Crystal record: Ni3Fe2Co (Amm2)

This crystal was modelled from Mn3Fe2Co (Pm; itself made from Fe by substitution) by replacing Mn by Ni.

How was it computed?
Structure relaxed by PBEsol in the program VASP. Relaxed separately: the machine-learned potential PET-OMat-S.

Computing times, on virtual CPUs of a shared Intel Xeon server
Method | k-points | One run
PBEsol (VASP) | 15×9×5 | 2.3 min on 6 CPUs
PET-OMat-S | n/a | under 1 s on 1 CPU
One run is the wall time to compute the 6-atom cell from scratch, at fixed geometry with those k-points, plus any analysis of its bands, orbitals and charges, which differs between methods.

The density of states is a broadened average over interpolated bands, and can be 20% or more from the value at the Fermi level itself. The spins were started parallel, and another order may lie lower.

Where are the atoms?
Orthorhombic, Amm2 (No. 38), with a = 4.025 Å, b = 2.452 Å, c = 12.935 Å
Ni 2a (0, 0, 0.8879), 2b (1/2, 0, 0.1113), 2b (1/2, 0, 0.7767)
Fe 2a (0, 0, 0.5560), 2b (1/2, 0, 0.4438)
Co 2a (0, 0, 0.2241)

What does the calculation predict?
Property | Method and value
Formation energy (eV/atom) | PBEsol gives −0.008, PET-OMat-S gives −0.017
Spin moment per atom (μB) | PBEsol gives 1.42
Volume per atom (Å³) | PBEsol gives 10.64, PET-OMat-S gives 11.06
Bulk modulus (GPa) | PET-OMat-S gives 146
Density of states at E_F (states/eV per atom) | PBEsol gives 0.93

It has no band gap in PBEsol, and the states at the Fermi level are mainly Ni d and Fe d.

What is known of its stability?
At 0 K, PET-OMat-S finds no imaginary vibration in a supercell of 48 atoms.